Relaxed structures: PuB2

In PuB2, one B atom in 24 was replaced by C or N. All runs used one cell of 36 atoms, in which the atoms and the lattice relaxed.

PuB2 (P6/mmm), spin-polarized, not the ground state, relaxed in PBEsol:
{"group": "P6/mmm", "cell": {"a": 3.114, "c": 3.941}, "sites": [["B", "2d", "1/3", "2/3", 0.5], ["Pu", "1a", 0, 0, 0]]}

C substituting for B in PuB2 (P6/mmm), 1 in 24, spin-polarized, not the ground state, relaxed in PBEsol:
{"group": "R32", "cell": {"a": 10.711, "c": 11.886}, "sites": [["B", "6c", 0, 0, 0.1652], ["B", "9e", 0, 0.3332, 0.5], ["B", "9e", 0, 0.5004, 0.5], ["B", "9e", 0, 0.8414, 0.5], ["B", "18f", 0.0011, 0.8327, 0.1655], ["B", "18f", 0.003, 0.5009, 0.1674], ["C", "3b", 0, 0, 0.5], ["Pu", "9d", 0, 0.1674, 0], ["Pu", "9d", 0, 0.6645, 0], ["Pu", "18f", 0.0001, 0.1664, 0.3315]]}

N substituting for B in PuB2 (P6/mmm), 1 in 24, spin-polarized, not the ground state, relaxed in PBEsol:
{"group": "R32", "cell": {"a": 10.659, "c": 11.967}, "sites": [["B", "6c", 0, 0, 0.1639], ["B", "9e", 0, 0.3331, 0.5], ["B", "9e", 0, 0.5008, 0.5], ["B", "9e", 0, 0.8439, 0.5], ["B", "18f", 0.0019, 0.8322, 0.1644], ["B", "18f", 0.0056, 0.5017, 0.168], ["N", "3b", 0, 0, 0.5], ["Pu", "9d", 0, 0.1682, 0], ["Pu", "9d", 0, 0.6632, 0], ["Pu", "18f", 0.0004, 0.1669, 0.3286]]}
